Relaxed structures: Co

Films of Co with (001) faces were cut to different thicknesses. Each has the bulk's composition, and bare surfaces. The in-plane lattice was held at the bulk's, and all atoms relaxed.

The (001) surface of Co (Fd-3m), 4.3 Å film, spin-polarized, relaxed in PBEsol (VASP):
8
Lattice="4.5274 0 0 0 4.5274 0 0 0 16.2018" pbc="T T F"
Co 1.083 0 6.509
Co 3.444 0 6.509
Co 0 2.264 7.55
Co 2.264 1.132 8.101
Co 2.264 3.396 8.101
Co 0 0 8.652
Co 1.083 2.264 9.693
Co 3.444 2.264 9.693

The (001) surface of Co (Fd-3m), 5.9 Å film, spin-polarized, relaxed in PBEsol (VASP):
11
Lattice="4.5274 0 0 0 4.5274 0 0 0 17.8026" pbc="T T F"
Co 1.073 0 6.524
Co 3.454 0 6.524
Co 0 2.264 7.603
Co 2.264 1.151 8.037
Co 2.264 3.376 8.037
Co 0 0 8.901
Co 1.151 2.264 9.766
Co 3.376 2.264 9.766
Co 2.264 0 10.199
Co 0 1.073 11.279
Co 0 3.454 11.279

The (001) surface of Co (Fd-3m), 7.5 Å film, spin-polarized, relaxed in PBEsol (VASP):
14
Lattice="4.5274 0 0 0 4.5274 0 0 0 19.4035" pbc="T T F"
Co 1.072 0 6.525
Co 3.456 0 6.525
Co 0 2.264 7.535
Co 2.264 1.133 8.054
Co 2.264 3.395 8.054
Co 0 0 8.956
Co 1.132 2.264 9.702
Co 3.396 2.264 9.702
Co 2.264 0 10.447
Co 0 1.133 11.35
Co 0 3.395 11.35
Co 2.264 2.264 11.868
Co 1.192 0 12.879
Co 3.335 0 12.879
